Relaxed structures: In3GaS6

One point defect at a time was put into In3GaS6: S vacancy (site 1 of 2); In interstitial; Xe interstitial. The perfect cell has 30 atoms. Its lattice was held, and the atoms relaxed.

In3GaS6 (R3), relaxed in PBEsol (VASP):
{"group": "R3", "cell": {"a": 6.463, "c": 17.333}, "sites": [["Ga", "3a", 0, 0, 0.6485], ["In", "3a", 0, 0, 0.1434], ["In", "3a", 0, 0, 0.3543], ["In", "3a", 0, 0, 0.8594], ["S", "9b", 0.0035, 0.7128, 0.7474], ["S", "9b", 0.0158, 0.3712, 0.9174]]}

A neutral S vacancy (site 1 of 2) in In3GaS6 (R3), 30-atom cell, relaxed in PBEsol (VASP):
29
Lattice="3.2317 5.5974 0 3.2317 -5.5974 0 0 0 -17.3326" pbc="T T T"
In 3.417 -1.621 -16.97
S 1.122 -1.81 -15.927
S 4.427 0.503 -15.916
S 1.591 2.15 -15.868
In 0.282 0.299 -14.781
In 3.607 2.183 -14.004
S 2.237 0.294 -12.928
S 2.514 4.28 -12.921
S 2.658 -3.544 -12.811
Ga 3.523 -1.463 -12.294
In 0.228 0.053 -10.683
S 4.038 -0.726 -10.126
S 4.299 3.209 -10.105
In 2.589 1.46 -9.311
In 2.787 -2.141 -8.184
S 4.981 1.321 -7.363
S 1.863 -0.056 -7.181
S 1.985 3.322 -7.25
Ga 6.164 -0.305 -6.123
In 3.088 1.689 -5.509
S 4.009 -4.086 -4.415
S 4.023 3.824 -4.421
S 4.467 -0.104 -4.343
In 3.117 -1.969 -3.366
In 0.043 0.051 -2.417
S 5.279 -1.927 -1.467
S 2.235 -3.431 -1.377
S 2.425 0.025 -1.44
Ga 3.305 1.991 -0.331

A neutral In interstitial in In3GaS6 (R3), 30-atom cell, spin-polarized, relaxed in PBEsol (VASP):
31
Lattice="3.2317 5.5974 0 3.2317 -5.5974 0 0 0 -17.3326" pbc="T T T"
S 4.176 0.082 -15.967
S 1.214 1.94 -15.967
S 4.305 3.576 -15.967
In 0 0 -14.716
In 3.232 -1.866 -14.449
In 3.232 1.866 -14.122
S 2.302 -3.729 -12.88
S 5.31 -1.739 -12.88
S 2.083 -0.129 -12.88
Ga 3.232 -1.866 -11.348
In 0 0 -11.145
S 4.137 -3.571 -9.929
S 1.302 -1.797 -9.929
S 4.256 -0.229 -9.929
In 3.232 1.866 -8.989
In 3.232 -1.866 -8.006
S 2.143 0.225 -7.163
S 5.197 1.744 -7.163
S 2.355 3.629 -7.163
Ga 0 0 -6.128
In 3.232 1.866 -5.368
S 4.137 -3.989 -4.45
S 0.94 -1.588 -4.45
S 4.618 -0.02 -4.45
In 3.232 -1.866 -3.516
In 0 0 -2.493
S 2.389 0.034 -1.689
S 5.24 2.052 -1.689
S 2.066 3.512 -1.689
Ga 3.232 1.866 -0.341
In 3.232 -1.866 -0.222

A neutral Xe interstitial in In3GaS6 (R3), 30-atom cell, relaxed in PBEsol (VASP) (doubtful: the cells may differ in a second way, such as a distortion that only some of them made, so their differences needn't come from the stated change):
31
Lattice="3.2317 5.5974 0 3.2317 -5.5974 0 0 0 -17.3326" pbc="T T T"
S 3.705 -2.927 -16.355
S 3.526 4.686 -16.283
S 3.534 0.933 -16.243
In 2.539 -1.114 -15.214
In 5.739 0.981 -14.988
In 2.512 2.865 -14.943
S 4.746 2.929 -13.515
S 4.577 -0.74 -13.437
S 1.449 1.217 -13.252
Ga 3.177 0.326 -12.05
In 3.294 -3.091 -11.595
S 4.178 1.825 -10.793
S 2.304 -1.072 -10.593
Xe 5.631 -1.273 -9.971
S 0.816 1.369 -9.542
In 3.193 0.745 -8.833
In 3.404 -2.953 -7.563
S 2.28 -0.859 -7.076
S 5.255 0.661 -7.052
S 2.578 2.63 -6.995
Ga 3.357 4.582 -5.921
In 3.454 0.893 -5.184
S 1.087 0.693 -4.431
S 4.522 3.003 -4.389
S 4.757 -1.058 -4.329
In 3.471 -2.868 -3.083
In 3.517 4.621 -2.531
S 5.721 1.031 -1.451
S 2.287 2.712 -1.529
S 2.529 -1.107 -1.446
Ga 3.509 0.882 -1.273
